Relaxed structures: Zr2SiGe

In Zr2SiGe, every Ge atom was replaced by As or Pb. Each began in the structure of Zr2SiGe, and the atoms and the lattice relaxed within its symmetry.

Zr2SiPb (Pmn21), held on the lattice of Zr2SiGe, relaxed in PBEsol (GPAW):
{"group": "Pmn2_1", "cell": {"a": 3.827, "b": 6.988, "c": 5.32}, "sites": [["Pb", "2a", 0, 0.6998, 0.6519], ["Si", "2a", 0, 0.1936, 0.8341], ["Zr", "2a", 0, 0.062, 0.3751], ["Zr", "2a", 0, 0.5916, 0.1389]]}
